Magnetic moments of SrCoZn2Al2 (Pmma)

The starting structure is that of LaCoAl4 (Pmma), with the Al on one of its sites replaced by Zn, and La replaced by Sr.

VASP relaxed the atoms and the lattice in PBE, with PBE PAW potentials (Al, Co, Zn, Sr_sv), a 520 eV cutoff, Gaussian smearing of 0.1 eV and 3×7×4 k-points along the computed cell's own vectors. The spins are collinear and spin–orbit coupling is left out, so no moment has an orbital part. An atom's moment is the part within a sphere round it, so the atoms' moments needn't add up to the cell's.

Computing times, on virtual CPUs of a shared server
Method | k-points | Work | Runs | Total CPU time
PBE (VASP) | 3×7×4 | 1 cell of 12 atoms, relaxed | 7 | 8.2 h
A total includes any relaxation, mostly from another method's geometry, and further runs for band edges, spin states, other properties or references, whose cells and meshes can differ.

The PBE formation energy is against the pure elements, each relaxed by the same method, and has no fitted corrections. In a test on known compounds, such values lay typically 0.05 eV per atom from measured enthalpies, and over 0.18 in one case of ten. It doesn't show whether the crystal is stable against other compounds.

The crystal is orthorhombic, Pmma (No. 51), with a = 7.922 Å, b = 3.990 Å, c = 7.265 Å. These and the sites are of the conventional cell, and the computed one has 12 atoms.

Element | Site | Position | Spin moment in PBE (μB)
Al | 2a | 0, 0, 0 | 0.00
Al | 2f | 1/4, 1/2, 0.0470 | 0.00
Co | 2e | 3/4, 0, 0.1620 | 0.00
Zn | 4j | 0.0631, 1/2, 0.7383 | 0.00
Sr | 2e | 1/4, 0, 0.4119 | 0.00

Property | Method and value
Net spin moment of the 12-atom cell | PBE gives 0.00 μB
Formation energy | PBE gives −0.247 eV/atom
Volume | PBE gives 19.14 Å³ per atom

In PBE the state given has no atom with a moment of 0.1 μB or more, and no gap or one of under 0.1 eV. Its spins started with sizes of 2.5 μB on Co. The crystal was first relaxed from a start with parallel spins, and two other patterns of signs were then tried at that geometry. Both ended with much the same moments as the first. An order that wasn't tried may lie lower. The relaxation kept the symmetry of the atoms and their starting spins. Any distortions of under 0.02 Å were then averaged out.